GdSO4Cl (P21/c)

The starting structure is Materials Project mp-558122.

Method
VASP relaxed the atoms and the lattice in PBE+U, with PBE PAW potentials (O, S, Cl, Gd), a 520 eV cutoff, Gaussian smearing of 0.05 eV, U = 6 eV on Gd f and 3×4×4 k-points along the computed cell's own vectors. The spins are collinear and spin–orbit coupling is left out, so no moment has an orbital part. An atom's moment is the part within a sphere round it, so the atoms' moments needn't add up to the cell's. In a test, a search of spin orders like the one below ended with antiparallel spins for three in four known antiferromagnets, and with parallel ones for seven in eight ferromagnets.

Computing times, on virtual CPUs of a shared Intel Xeon server
Method | k-points | Work | Runs | Total CPU time
PBE+U (VASP) | 3×4×4 | 1 cell of 28 atoms, relaxed | 6 | 17 h
A total includes any relaxation, mostly from another method's geometry, and further runs for band edges, spin states, other properties or references, whose cells and meshes can differ.

The PBE+U formation energy is against the pure elements, each relaxed by the same method. It includes the fitted corrections of Wang et al. (2021) that the Materials Project uses: −0.687 eV for each O and −0.614 eV for each Cl. In a test on known compounds, such values lay typically 0.05 eV per atom from measured enthalpies, and over 0.18 in one case of ten. It doesn't show whether the crystal is stable against other compounds.

Structure
The crystal is monoclinic, P21/c (No. 14), with a = 9.593 Å, b = 6.621 Å, c = 6.911 Å, β = 104.3°. These and the sites are of the conventional cell, and the computed one has 28 atoms.

Element | Site | Position | Spin moment in PBE+U (μB)
O | 4e | 0.2818, 0.4302, 0.0355 | −0.01
O | 4e | 0.3433, 0.4416, 0.3879 | −0.01
O | 4e | 0.2820, 0.7557, 0.2000 | 0.00
O | 4e | 0.4925, 0.0905, 0.2930 | 0.00
S | 4e | 0.6429, 0.0611, 0.2888 | 0.00
Cl | 4e | 0.0331, 0.3474, 0.3224 | −0.02
Gd | 4e | 0.2385, 0.0988, 0.1785 | 6.84

Results
Net spin moment of the 28-atom cell: PBE+U gives 28.00 μB
Formation energy: PBE+U gives −2.631 eV/atom
Volume: PBE+U gives 15.19 Å³ per atom

In PBE+U the state given has parallel spins, and a gap at the computed k-points. Its spins started with sizes of 7 μB on Gd. The crystal was first relaxed from a start with parallel spins, and two other patterns of signs were then tried at that geometry. The first state is the one given. The nearest other had antiparallel spins that cancel, and lay within 1 meV per atom of Gd of it, above or below. So small a difference leaves the true order open. The relaxation kept the symmetry of the atoms and their starting spins. Any distortions of under 0.02 Å were then averaged out.